Crystal record: Rh4CoAl5 (P4/mmm)

This crystal was modelled from Ir4CoAl5 (P4/mmm) by replacing Ir by Rh.

Method
The geometry is from PBEsol (VASP, 500 eV cutoff) under symmetry constraints. Values from the machine-learned potential SevenNet-0 follow a separate relaxation.

Computing times, on virtual CPUs of a shared AMD EPYC server
Method | k-points | One run
PBEsol (VASP) | 12×12×2 | not given
r2SCAN (VASP) | 12×12×2 | not given
SevenNet-0 | n/a | under 1 s on 1 CPU
PBEsol+DMFT (w2dynamics) | 12×12×2 | 18 min on 8 CPUs
One run is the wall time to compute the 10-atom cell from scratch, at fixed geometry with those k-points, plus any analysis of its bands, orbitals and charges, which differs between methods. DMFT's k-points and times are for primitive cells, which can have fewer atoms, and one run covers its bands and all the iterations of its loop.

The properties listed below are for a state with no moment on Co. The density of states is a broadened average over interpolated bands, and can be 20% or more from the value at the Fermi level itself.

Structure
The crystal is tetragonal (P4/mmm). Its primitive cell in fractional coordinates:
a, b, c = 2.95, 2.95, 14.681 Å; α, β, γ = 90°, 90°, 90°
Al 0.5 0.5 0.5
Al 0.5 0.5 0.0919
Al 0.5 0.5 0.9081
Al 0.5 0.5 0.2959
Al 0.5 0.5 0.7041
Co 0 0 0
Rh 0 0 0.195
Rh 0 0 0.805
Rh 0 0 0.3984
Rh 0 0 0.6016

Properties
Property | PBEsol | SevenNet-0
Formation energy (eV/atom) | −0.995 | −1.013
Volume per atom (Å³) | 12.78 | 13.20
Bulk modulus (GPa) | n/a | 188
Density of states at E_F (states/eV per atom) | 0.28 | n/a

It has no band gap in PBEsol, and the states at the Fermi level are mainly Rh d and Co d. Dynamical mean-field theory (PBEsol+DMFT in w2dynamics; U = 7.3 eV and J = 0.88 eV on Co d; U = 4.5 eV and J = 0.67 eV on Rh d) describes the paramagnet at 600 K. Such results depend on U and J. The paramagnet is a Fermi liquid. It has a mass enhancement of 1.3 and no large unscreened d moment.

Stability
At 0 K, SevenNet-0 finds no imaginary vibration in a supercell of 40 atoms.